Relaxed structures: Rb3LaCl6

Films of Rb3LaCl6 with (010) faces were cut to different thicknesses. Each has the bulk's composition, and bare surfaces. Indices refer to the conventional cell of the ordered crystal (C2/m). The in-plane lattice was held at the bulk's, and all atoms relaxed.

Rb3LaCl6 (C2/m), relaxed in PBEsol:
{"group": "C2/m", "cell": {"a": 13.566, "b": 7.998, "c": 8.025, "beta": 123.5}, "sites": [["Cl", "4i", 0.2221, 0.5, 0.8521], ["Cl", "8j", 0.0772, 0.2599, 0.3496], ["La", "2d", 0, 0.5, 0.5], ["Rb", "2a", 0, 0, 0], ["Rb", "4i", 0.2467, 0, 0.7162]]}

The (010) surface of Rb3LaCl6 (C2/m), 8.0 Å film, relaxed in HSE06:
20
Lattice="11.5233 0.0747 0 -0.3327 8.1108 0 0 0 20.8399" pbc="T T F"
Cl 10.892 1.982 7.087
Cl 0.299 6.204 7.087
Rb 5.595 4.093 7.922
Cl 2.562 3.287 8.712
La -0.166 4.055 8.664
Cl 8.629 4.898 8.712
Rb 2.358 0.024 8.969
Rb 8.832 8.161 8.969
Cl 6.369 1.784 9.978
Cl 4.822 6.402 9.978
Cl 10.75 2.384 10.862
Cl 0.441 5.802 10.862
Rb 3.237 4.069 11.871
Rb 7.954 4.117 11.871
Cl 3.034 0.805 12.128
Cl 8.157 7.38 12.128
La 5.762 0.037 12.176
Rb 0 0 12.918
Cl 6.227 2.186 13.753
Cl 4.964 6 13.753

The (010) surface of Rb3LaCl6 (C2/m), 8.0 Å film, relaxed in PBEsol:
20
Lattice="11.325 -0.0009 0 -0.3797 8.0162 0 0 0 20.8399" pbc="T T F"
Cl 10.731 1.855 7.144
Cl 0.214 6.16 7.144
Rb 5.473 4.008 7.948
La -0.19 4.008 8.704
Cl 2.511 3.244 8.751
Cl 8.434 4.771 8.751
Rb 2.313 0.023 8.996
Rb 8.633 7.992 8.996
Cl 6.263 1.725 9.961
Cl 4.682 6.29 9.961
Cl 10.535 2.282 10.878
Cl 0.411 5.734 10.878
Rb 3.16 3.984 11.844
Rb 7.785 4.031 11.844
La 5.662 0 12.136
Cl 2.962 0.764 12.089
Cl 7.984 7.252 12.089
Rb 0 0 12.892
Cl 6.067 2.151 13.695
Cl 4.879 5.864 13.695

The (010) surface of Rb3LaCl6 (C2/m), 8.0 Å film, relaxed in r2SCAN:
20
Lattice="11.4327 -0.0522 0 -0.4196 8.1375 0 0 0 20.8399" pbc="T T F"
Cl 10.795 1.857 7.091
Cl 0.218 6.229 7.091
Rb 5.507 4.043 7.898
Cl 2.515 3.284 8.738
La -0.21 4.069 8.679
Cl 8.498 4.801 8.738
Rb 2.344 0.022 8.973
Rb 8.669 8.063 8.973
Cl 6.292 1.736 9.966
Cl 4.722 6.349 9.966
Cl 10.648 2.254 10.874
Cl 0.365 5.831 10.874
Rb 3.163 4.02 11.866
Rb 7.85 4.065 11.866
Cl 2.992 0.758 12.102
Cl 8.021 7.327 12.102
La 5.716 -0.026 12.161
Rb 0 0 12.942
Cl 6.144 2.134 13.749
Cl 4.869 5.951 13.749

The (010) surface of Rb3LaCl6 (C2/m), 12.0 Å film, relaxed in HSE06:
30
Lattice="11.5233 0.0747 0 -0.3327 8.1108 0 0 0 24.8388" pbc="T T F"
Cl 10.748 1.956 6.663
Cl 0.443 6.229 6.663
La -0.166 4.055 8.147
Cl 2.535 3.28 8.458
Rb 5.595 4.093 8.537
Cl 8.656 4.905 8.458
Rb 2.267 0.074 8.744
Rb 8.924 8.111 8.744
Cl 10.978 2.314 10.342
Cl 0.212 5.871 10.342
Cl 6.741 1.764 10.441
Cl 4.45 6.422 10.441
Rb 0 0 12.419
La 5.762 0.037 12.419
Cl 3.192 1.159 12.419
Rb 8.879 3.856 12.419
Rb 2.312 4.329 12.419
Cl 7.999 7.026 12.419
Cl 6.741 1.764 14.397
Cl 4.45 6.422 14.397
Cl 10.978 2.314 14.496
Cl 0.212 5.871 14.496
Rb 2.267 0.074 16.094
Rb 8.924 8.111 16.094
Rb 5.595 4.093 16.302
Cl 2.535 3.28 16.38
Cl 8.656 4.905 16.38
La -0.166 4.055 16.692
Cl 10.748 1.956 18.176
Cl 0.443 6.229 18.176

The (010) surface of Rb3LaCl6 (C2/m), 12.0 Å film, relaxed in PBEsol:
30
Lattice="11.325 -0.0009 0 -0.3797 8.0162 0 0 0 24.8388" pbc="T T F"
Cl 10.576 1.809 6.797
Cl 0.369 6.206 6.797
La -0.19 4.008 8.234
Cl 2.472 3.257 8.621
Rb 5.473 4.008 8.626
Cl 8.473 4.759 8.621
Rb 2.207 0.094 8.886
Rb 8.738 7.921 8.886
Cl 10.791 2.223 10.416
Cl 0.154 5.792 10.416
Cl 6.644 1.702 10.461
Cl 4.302 6.313 10.461
Rb 0 0 12.419
La 5.662 0 12.419
Cl 3.107 1.105 12.419
Rb 8.734 3.786 12.419
Rb 2.212 4.23 12.419
Cl 7.838 6.91 12.419
Cl 6.644 1.702 14.378
Cl 10.791 2.223 14.423
Cl 0.154 5.792 14.423
Cl 4.302 6.313 14.378
Rb 2.207 0.094 15.952
Rb 8.738 7.921 15.952
Cl 2.472 3.257 16.217
Rb 5.473 4.008 16.213
Cl 8.473 4.759 16.217
La -0.19 4.008 16.605
Cl 10.576 1.809 18.042
Cl 0.369 6.206 18.042

The (010) surface of Rb3LaCl6 (C2/m), 12.0 Å film, relaxed in r2SCAN:
30
Lattice="11.4327 -0.0522 0 -0.4196 8.1375 0 0 0 24.8388" pbc="T T F"
Cl 10.673 1.798 6.759
Cl 0.341 6.287 6.759
La -0.21 4.069 8.217
Cl 2.477 3.312 8.628
Rb 5.507 4.043 8.582
Cl 8.536 4.773 8.628
Rb 2.232 0.102 8.879
Rb 8.781 7.983 8.879
Cl 6.695 1.697 10.439
Cl 10.886 2.206 10.416
Cl 0.127 5.879 10.416
Cl 4.318 6.388 10.439
Rb 0 0 12.419
La 5.716 -0.026 12.419
Cl 3.134 1.094 12.419
Rb 8.812 3.832 12.419
Rb 2.201 4.253 12.419
Cl 7.879 6.991 12.419
Cl 6.695 1.697 14.399
Cl 10.886 2.206 14.423
Cl 0.127 5.879 14.423
Cl 4.318 6.388 14.399
Rb 2.232 0.102 15.96
Rb 8.781 7.983 15.96
Cl 2.477 3.312 16.211
Cl 8.536 4.773 16.211
Rb 5.507 4.043 16.257
La -0.21 4.069 16.622
Cl 10.673 1.798 18.08
Cl 0.341 6.287 18.08

The (010) surface of Rb3LaCl6 (C2/m), 16.0 Å film, relaxed in HSE06:
40
Lattice="11.5233 0.0747 0 -0.3327 8.1108 0 0 0 28.8376" pbc="T T F"
Cl 10.882 1.938 6.885
Cl 0.309 6.248 6.885
Rb 5.595 4.093 8.215
La -0.166 4.055 8.384
Cl 2.55 3.401 8.684
Cl 8.64 4.785 8.684
Rb 2.143 0.181 8.951
Rb 9.048 8.005 8.951
Cl 6.712 1.733 10.098
Cl 4.478 6.452 10.098
Cl 11.118 2.263 10.576
Cl 0.073 5.923 10.576
La 5.762 0.037 12.109
Rb 8.699 3.827 12.099
Rb 2.492 4.359 12.099
Cl 3.185 1.143 12.162
Cl 8.006 7.042 12.162
Rb 0 0 12.89
Cl 6.685 1.847 14.005
Cl 4.505 6.338 14.005
Cl 10.433 2.32 14.833
Cl 0.757 5.865 14.833
Rb 5.595 4.093 15.947
Rb 8.42 0.341 16.738
Cl 2.411 2.95 16.676
La -0.166 4.055 16.728
Cl 8.78 5.236 16.676
Rb 2.771 7.845 16.738
Cl 6.001 1.905 18.262
Cl 5.19 6.281 18.262
Cl 10.407 2.434 18.739
Cl 0.784 5.751 18.739
Rb 3.452 3.912 19.887
Rb 7.738 4.273 19.887
Cl 3.045 0.692 20.154
Cl 8.146 7.494 20.154
La 5.762 0.037 20.454
Rb 0 0 20.623
Cl 6.237 2.23 21.953
Cl 4.954 5.956 21.953

The (010) surface of Rb3LaCl6 (C2/m), 16.0 Å film, relaxed in PBEsol:
40
Lattice="11.325 -0.0009 0 -0.3797 8.0162 0 0 0 28.8376" pbc="T T F"
Cl 10.733 1.798 7.018
Cl 0.212 6.218 7.018
Rb 5.473 4.008 8.332
La -0.19 4.008 8.482
Cl 2.493 3.372 8.812
Cl 8.452 4.643 8.812
Rb 2.077 0.195 9.062
Rb 8.869 7.82 9.062
Cl 6.635 1.671 10.148
Cl 4.31 6.344 10.148
Cl 10.937 2.158 10.658
Cl 0.009 5.857 10.658
La 5.662 0 12.135
Rb 8.552 3.721 12.126
Rb 2.393 4.294 12.126
Cl 3.115 1.12 12.17
Cl 7.83 6.896 12.17
Rb 0 0 12.939
Cl 6.593 1.772 14.029
Cl 4.353 6.244 14.029
Cl 10.205 2.235 14.809
Cl 0.74 5.78 14.809
Rb 5.473 4.008 15.899
Rb 8.245 0.286 16.712
Cl 2.357 2.888 16.668
La -0.19 4.008 16.703
Cl 8.588 5.127 16.668
Rb 2.7 7.73 16.712
Cl 5.861 1.849 18.18
Cl 5.084 6.167 18.18
Cl 10.163 2.335 18.69
Cl 0.783 5.68 18.69
Rb 3.396 3.813 19.776
Rb 7.549 4.203 19.776
Cl 2.98 0.635 20.026
Cl 7.966 7.38 20.026
La 5.662 0 20.356
Rb 0 0 20.506
Cl 6.064 2.209 21.82
Cl 4.881 5.806 21.82

The (010) surface of Rb3LaCl6 (C2/m), 16.0 Å film, relaxed in r2SCAN:
40
Lattice="11.4327 -0.0522 0 -0.4196 8.1375 0 0 0 28.8376" pbc="T T F"
Cl 10.822 1.792 6.953
Cl 0.191 6.293 6.953
Rb 5.507 4.043 8.26
La -0.21 4.069 8.444
Cl 2.498 3.414 8.781
Cl 8.515 4.671 8.781
Rb 2.1 0.195 9.02
Rb 8.913 7.89 9.02
Cl 6.682 1.673 10.118
Cl 4.331 6.413 10.118
Cl 11.017 2.142 10.64
Cl -0.004 5.944 10.64
La 5.716 -0.026 12.12
Rb 8.631 3.763 12.143
Rb 2.382 4.323 12.143
Cl 3.138 1.104 12.173
Cl 7.875 6.981 12.173
Rb 0 0 12.926
Cl 6.633 1.766 14.043
Cl 4.38 6.319 14.043
Cl 10.307 2.224 14.795
Cl 0.706 5.861 14.795
Rb 5.507 4.043 15.912
Rb 8.308 0.228 16.695
Cl 2.368 2.938 16.664
La -0.21 4.069 16.717
Cl 8.645 5.147 16.664
Rb 2.705 7.857 16.695
Cl 5.922 1.849 18.198
Cl 5.091 6.237 18.198
Cl 10.257 2.318 18.72
Cl 0.756 5.768 18.72
Rb 3.407 3.848 19.818
Rb 7.607 4.238 19.818
Cl 3.009 0.628 20.057
Cl 8.004 7.457 20.057
La 5.716 -0.026 20.394
Rb 0 0 20.577
Cl 6.117 2.198 21.885
Cl 4.896 5.887 21.885
